Relaxed structures: WMoGeSi3

Films of WMoGeSi3 with (010) faces were cut to different thicknesses. Each has the bulk's composition, and bare surfaces. Indices refer to the conventional cell of the ordered crystal (Amm2). The in-plane lattice was held at the bulk's, and all atoms relaxed.

WMoGeSi3 (Amm2), relaxed in PBE (GPAW):
{"group": "Amm2", "cell": {"a": 4.606, "b": 4.602, "c": 7.973}, "sites": [["Ge", "2b", 0.5, 0, 0.1667], ["Mo", "2b", 0.5, 0, 0.5006], ["Si", "2a", 0, 0, 0.3379], ["Si", "2a", 0, 0, 0.6638], ["Si", "2b", 0.5, 0, 0.8351], ["W", "2a", 0, 0, 0.996]]}

The (010) surface of WMoGeSi3 (Amm2), 4.6 Å film, relaxed in PBE (GPAW):
12
Lattice="7.9727 0 0 0 4.6058 0 0 0 15.3006" pbc="T T F"
Ge 2.669 2.303 6.179
Si 5.353 2.303 6.427
Si 1.224 0 6.531
W 4.035 0 6.517
Si 6.684 0 6.625
Mo 7.939 2.303 6.77
Mo 3.953 2.303 8.53
Si 2.698 0 8.676
W 0.049 0 8.783
Si 5.211 0 8.769
Si 1.366 2.303 8.873
Ge 6.656 2.303 9.122

The (010) surface of WMoGeSi3 (Amm2), 6.9 Å film, relaxed in PBE (GPAW):
18
Lattice="7.9727 0 0 0 4.6058 0 0 0 17.6012" pbc="T T F"
Ge 2.727 2.303 6.246
Si 1.261 0 6.523
Si 6.674 0 6.52
Si 5.298 2.303 6.49
Mo 7.959 2.303 6.63
W 4.022 0 6.655
W 0.007 0 8.801
Si 2.672 0 8.801
Si 5.278 0 8.801
Si 1.329 2.303 8.801
Mo 3.946 2.303 8.801
Ge 6.625 2.303 8.801
W 4.022 0 10.946
Mo 7.959 2.303 10.971
Si 1.261 0 11.078
Si 6.674 0 11.081
Si 5.298 2.303 11.111
Ge 2.727 2.303 11.356

The (010) surface of WMoGeSi3 (Amm2), 9.2 Å film, relaxed in PBE (GPAW):
24
Lattice="7.9727 0 0 0 4.6058 0 0 0 19.9018" pbc="T T F"
Ge 2.74 2.303 6.241
Si 1.219 0 6.5
Si 5.312 2.303 6.486
W 4.042 0 6.619
Si 6.679 0 6.551
Mo 7.945 2.303 6.625
Si 2.667 0 8.749
Si 1.327 2.303 8.743
Si 5.288 0 8.803
Mo 3.968 2.303 8.79
Ge 6.63 2.303 8.822
W 0.02 0 8.855
W 4.007 0 11.047
Si 1.301 0 11.099
Ge 2.643 2.303 11.08
Mo 7.954 2.303 11.111
Si 6.653 0 11.153
Si 5.313 2.303 11.158
W 0.056 0 13.283
Mo 3.959 2.303 13.277
Si 2.692 0 13.351
Si 5.205 0 13.402
Si 1.326 2.303 13.416
Ge 6.727 2.303 13.661
